Relaxed structures: SrLaAs2O8

In SrLaAs2O8, one As atom in 4 (site 1 of 2) was replaced by Si, Sn or Pb. All runs used one cell of 24 atoms, in which the atoms and the lattice relaxed.

Si substituting for As (site 1 of 2) in SrLaAs2O8 (I-4), 1 in 4, relaxed in r2SCAN:
24
Lattice="-2.5967 -2.598 -5.987 -2.5967 -2.598 5.987 -5.1981 5.2007 0" pbc="T T T"
Sr -2.597 -2.598 -5.968
Si -5.196 0.002 -5.978
O -3.277 -1.309 -3.85
O -7.115 1.313 -3.85
As -7.751 0.002 -2.995
As -2.641 0.003 -2.995
O -6.469 -0.68 -2.13
O -1.353 -0.602 -2.082
O -9.039 0.606 -2.082
O -3.923 0.684 -2.13
O -3.867 -1.987 -0.947
O -6.525 1.992 -0.947
As -2.597 -2.598 -0.009
Sr -5.196 0.002 -0.018
O -7.233 -1.342 0.895
O -1.98 -1.336 0.938
O -8.411 1.341 0.938
O -3.159 1.347 0.895
O -4.586 -1.338 2.069
O -5.806 1.342 2.069
La -2.618 -0.047 2.996
La -7.774 0.052 2.996
O -3.95 -0.567 5.106
O -6.442 0.571 5.106

Si substituting for As (site 1 of 2) in SrLaAs2O8 (I-4), 1 in 4, relaxed in PBEsol:
24
Lattice="-2.5884 -2.59 -5.9376 -2.5884 -2.59 5.9376 -5.1797 5.183 0" pbc="T T T"
Sr -2.588 -2.59 -5.927
Si -5.178 0.001 -5.929
O -3.283 -1.312 -3.836
O -7.073 1.315 -3.836
As -7.729 0.007 -2.971
As -2.627 -0.004 -2.971
O -6.444 -0.689 -2.1
O -1.339 -0.634 -2.055
O -9.017 0.637 -2.055
O -3.912 0.691 -2.1
O -3.861 -1.96 -0.95
O -6.496 1.963 -0.95
As -2.588 -2.59 -0.008
Sr -5.178 0.001 -0.01
O -7.191 -1.337 0.905
O -1.955 -1.325 0.943
O -8.401 1.328 0.943
O -3.165 1.34 0.905
O -4.544 -1.328 2.049
O -5.812 1.331 2.049
La -7.743 0.042 2.971
La -2.613 -0.039 2.971
O -3.933 -0.58 5.045
O -6.424 0.583 5.045

Sn substituting for As (site 1 of 2) in SrLaAs2O8 (I-4), 1 in 4, relaxed in r2SCAN:
24
Lattice="-2.6461 -2.6576 -5.9662 -2.6461 -2.6576 5.9662 -5.2898 5.3128 0" pbc="T T T"
Sr -2.646 -2.658 -5.945
Sn -5.291 -0.001 -5.944
O -3.442 -1.183 -3.891
O -7.14 1.18 -3.891
As -7.876 -0.054 -2.983
As -2.706 0.051 -2.983
O -1.444 -0.671 -2.105
O -9.138 0.669 -2.105
O -6.701 -0.807 -2.023
O -3.881 0.805 -2.023
O -3.9 -2.001 -0.957
O -6.682 1.998 -0.957
As -2.646 -2.658 -0.021
Sr -5.291 -0.001 -0.021
O -1.983 -1.406 0.915
O -8.599 1.403 0.915
O -7.185 -1.182 1.064
O -3.397 1.179 1.064
O -4.616 -1.4 2.05
O -5.966 1.397 2.05
La -2.638 -0.081 2.984
La -7.944 0.079 2.984
O -3.828 -0.773 4.944
O -6.754 0.771 4.944

Sn substituting for As (site 1 of 2) in SrLaAs2O8 (I-4), 1 in 4, relaxed in PBEsol:
24
Lattice="-2.6378 -2.6488 -5.9054 -2.6378 -2.6488 5.9054 -5.274 5.2959 0" pbc="T T T"
Sr -2.638 -2.649 -5.891
Sn -5.275 -0.001 -5.887
O -3.457 -1.168 -3.871
O -7.093 1.166 -3.871
O -1.443 -0.701 -2.071
O -9.107 0.7 -2.071
O -6.684 -0.834 -1.982
O -3.865 0.832 -1.982
O -3.895 -1.974 -0.962
O -6.654 1.972 -0.962
As -2.638 -2.649 -0.022
Sr -5.275 -0.001 -0.012
O -1.956 -1.394 0.918
O -8.593 1.392 0.918
O -7.139 -1.184 1.074
O -3.41 1.182 1.074
O -4.566 -1.388 2.02
O -5.984 1.386 2.02
As -5.331 -2.589 2.954
La -2.626 -0.077 2.953
La -7.924 0.075 2.953
As -5.219 2.588 2.954
O -3.819 -0.796 4.873
O -6.731 0.794 4.873

Pb substituting for As (site 1 of 2) in SrLaAs2O8 (I-4), 1 in 4, relaxed in r2SCAN:
24
Lattice="-2.6542 -2.6681 -6.0013 -2.6542 -2.6681 6.0013 -5.3144 5.3418 0" pbc="T T T"
Pb -5.311 0.003 -5.977
Sr -2.654 -2.668 -5.947
O -3.48 -1.186 -3.898
O -7.143 1.191 -3.898
As -7.873 -0.056 -3.001
As -2.75 0.061 -3.001
O -1.474 -0.65 -2.126
O -9.149 0.655 -2.126
O -6.722 -0.833 -2.035
O -3.901 0.839 -2.035
O -3.908 -2.014 -0.967
O -6.715 2.019 -0.967
Sr -5.311 0.003 -0.055
As -2.654 -2.668 -0.025
O -1.995 -1.414 0.914
O -8.628 1.419 0.914
O -7.152 -1.123 1.123
O -3.471 1.129 1.123
O -4.653 -1.423 2.043
O -5.97 1.429 2.043
La -2.63 -0.112 3.002
La -7.993 0.117 3.002
O -3.774 -0.823 4.946
O -6.849 0.828 4.946

Pb substituting for As (site 1 of 2) in SrLaAs2O8 (I-4), 1 in 4, relaxed in PBEsol:
24
Lattice="-2.6471 -2.6553 -5.946 -2.6471 -2.6553 5.946 -5.3018 5.3179 0" pbc="T T T"
Sr -2.647 -2.655 -5.895
Pb -5.298 0.004 -5.938
O -3.49 -1.173 -3.877
O -7.106 1.18 -3.877
As -7.857 -0.066 -2.972
As -2.738 0.073 -2.972
O -1.475 -0.676 -2.089
O -9.12 0.683 -2.089
O -6.706 -0.859 -1.996
O -3.89 0.866 -1.996
O -3.908 -1.988 -0.97
O -6.688 1.995 -0.97
As -2.647 -2.655 -0.027
Sr -5.298 0.004 -0.04
O -1.974 -1.397 0.916
O -8.622 1.404 0.916
O -7.114 -1.131 1.133
O -3.482 1.138 1.133
O -4.604 -1.406 2.016
O -5.992 1.414 2.016
La -2.617 -0.106 2.97
La -7.979 0.113 2.97
O -3.77 -0.851 4.872
O -6.826 0.858 4.872
